Relaxed structures: HgGeSe2

Biaxial strain was applied to HgGeSe2 in the (001) plane. Positive strain is tensile. Indices refer to the conventional cell of the ordered crystal (Pmn21). The atoms and the rest of the lattice relaxed, so that the only stress is the imposed one.

HgGeSe2 (Pmn21), -2.4% biaxial strain in the (001) plane, relaxed in PBEsol (Quantum ESPRESSO):
{"group": "Pmn2_1", "cell": {"a": 3.822, "b": 4.451, "c": 10.719}, "sites": [["Ge", "2a", 0, 0.8726, 0.1245], ["Hg", "2a", 0, 0.6762, 0.8914], ["Se", "2a", 0, 0.7617, 0.6335], ["Se", "2a", 0, 0.7673, 0.3506]]}

HgGeSe2 (Pmn21), -1.2% biaxial strain in the (001) plane, relaxed in PBEsol (Quantum ESPRESSO):
{"group": "Pmn2_1", "cell": {"a": 3.869, "b": 4.505, "c": 10.572}, "sites": [["Ge", "2a", 0, 0.8881, 0.1214], ["Hg", "2a", 0, 0.6584, 0.8966], ["Se", "2a", 0, 0.7582, 0.344], ["Se", "2a", 0, 0.7617, 0.638]]}

HgGeSe2 (Pmn21), +1.2% biaxial strain in the (001) plane, relaxed in PBEsol (Quantum ESPRESSO):
{"group": "Pmn2_1", "cell": {"a": 3.963, "b": 4.615, "c": 10.46}, "sites": [["Ge", "2a", 0, 0.8827, 0.1204], ["Hg", "2a", 0, 0.6477, 0.8962], ["Se", "2a", 0, 0.746, 0.343], ["Se", "2a", 0, 0.7823, 0.6404]]}

HgGeSe2 (Pmn21), +2.4% biaxial strain in the (001) plane, relaxed in PBEsol (Quantum ESPRESSO):
{"group": "Pmn2_1", "cell": {"a": 4.01, "b": 4.669, "c": 10.415}, "sites": [["Ge", "2a", 0, 0.8784, 0.1201], ["Hg", "2a", 0, 0.6437, 0.8956], ["Se", "2a", 0, 0.7392, 0.3428], ["Se", "2a", 0, 0.7939, 0.6415]]}

HgGeSe2 (Pmn21), +2.4% biaxial strain in the (001) plane, other dimensions held, relaxed in PBEsol (Quantum ESPRESSO):
{"group": "Pmn2_1", "cell": {"a": 4.01, "b": 4.669, "c": 10.512}, "sites": [["Ge", "2a", 0, 0.8761, 0.1203], ["Hg", "2a", 0, 0.6437, 0.8957], ["Se", "2a", 0, 0.7382, 0.342], ["Se", "2a", 0, 0.796, 0.642]]}
